Relaxed structures: Cd2Zn2S3Se

One point defect at a time was put into Cd2Zn2S3Se: S-on-Se antisite; Cd interstitial. The perfect cell has 32 atoms. Its lattice was held, and the atoms relaxed.

A neutral S-on-Se antisite in Cd2Zn2S3Se (P3m1), 32-atom cell, relaxed in PBEsol (GPAW):
{"group": "P3m1", "cell": {"a": 7.939, "c": 13.239}, "sites": [["Cd", "1a", 0, 0, 0.7469], ["Cd", "1b", "1/3", "2/3", 0.0211], ["Cd", "3d", 0.3262, 0.1631, 0.018], ["Cd", "3d", 0.5001, 0.0002, 0.736], ["S", "1a", 0, 0, 0.4374], ["S", "1a", 0, 0, 0.9366], ["S", "1b", "1/3", "2/3", 0.2099], ["S", "1b", "1/3", "2/3", 0.6634], ["S", "3d", 0.329, 0.1645, 0.6661], ["S", "3d", 0.3325, 0.1663, 0.2077], ["S", "3d", 0.5005, 0.0011, 0.4376], ["Se", "3d", 0.5001, 0.0002, 0.933], ["Zn", "1a", 0, 0, 0.2617], ["Zn", "1b", "1/3", "2/3", 0.4883], ["Zn", "3d", 0.3322, 0.1661, 0.4905], ["Zn", "3d", 0.5006, 0.0011, 0.2613]]}

A neutral Cd interstitial in Cd2Zn2S3Se (P3m1), 32-atom cell, relaxed in PBEsol (GPAW):
{"group": "P3m1", "cell": {"a": 7.939, "c": 13.239}, "sites": [["Cd", "1a", 0, 0, 0.8513], ["Cd", "1b", "1/3", "2/3", 0.7364], ["Cd", "1c", "2/3", "1/3", 0.0564], ["Cd", "3d", 0.1657, 0.3314, 0.0181], ["Cd", "3d", 0.3325, 0.1663, 0.7274], ["S", "1b", "1/3", "2/3", 0.4293], ["S", "1c", "2/3", "1/3", 0.2368], ["S", "1c", "2/3", "1/3", 0.6608], ["S", "3d", 0.1657, 0.3315, 0.207], ["S", "3d", 0.1712, 0.3423, 0.6567], ["S", "3d", 0.3301, 0.1651, 0.4388], ["Se", "1b", "1/3", "2/3", 0.9319], ["Se", "3d", 0.3646, 0.1823, 0.9394], ["Zn", "1b", "1/3", "2/3", 0.2558], ["Zn", "1c", "2/3", "1/3", 0.4843], ["Zn", "3d", 0.1691, 0.3383, 0.484], ["Zn", "3d", 0.3242, 0.1621, 0.2645]]}
